Relaxed structures: Zn4Te2SeS

One point defect at a time was put into Zn4Te2SeS: S-on-Se antisite; Te-on-S antisite. The perfect cell has 32 atoms. Its lattice was held, and the atoms relaxed.

A neutral S-on-Se antisite in Zn4Te2SeS (P-42m), 32-atom cell, relaxed in PBEsol (VASP):
{"group": "I-42m", "cell": {"a": 11.593, "c": 11.537}, "sites": [["S", "2b", 0, 0, 0.5], ["S", "8i", 0.2481, 0.2481, 0.5002], ["Se", "2a", 0, 0, 0], ["Se", "4c", 0, 0.5, 0], ["Te", "16j", 0.0003, 0.2488, 0.7492], ["Zn", "8i", 0.1233, 0.1233, 0.6088], ["Zn", "8i", 0.1296, 0.1296, 0.1122], ["Zn", "16j", 0.1289, 0.3711, 0.387]]}

A neutral Te-on-S antisite in Zn4Te2SeS (P-42m), 32-atom cell, relaxed in PBEsol (VASP):
{"group": "I-42m", "cell": {"a": 11.593, "c": 11.537}, "sites": [["S", "2a", 0, 0, 0], ["S", "4c", 0, 0.5, 0], ["Se", "8i", 0.2456, 0.2456, 0.999], ["Te", "2b", 0, 0, 0.5], ["Te", "16j", 0.0008, 0.253, 0.2474], ["Zn", "8i", 0.1192, 0.1192, 0.113], ["Zn", "8i", 0.134, 0.134, 0.6225], ["Zn", "16j", 0.1202, 0.3791, 0.389]]}
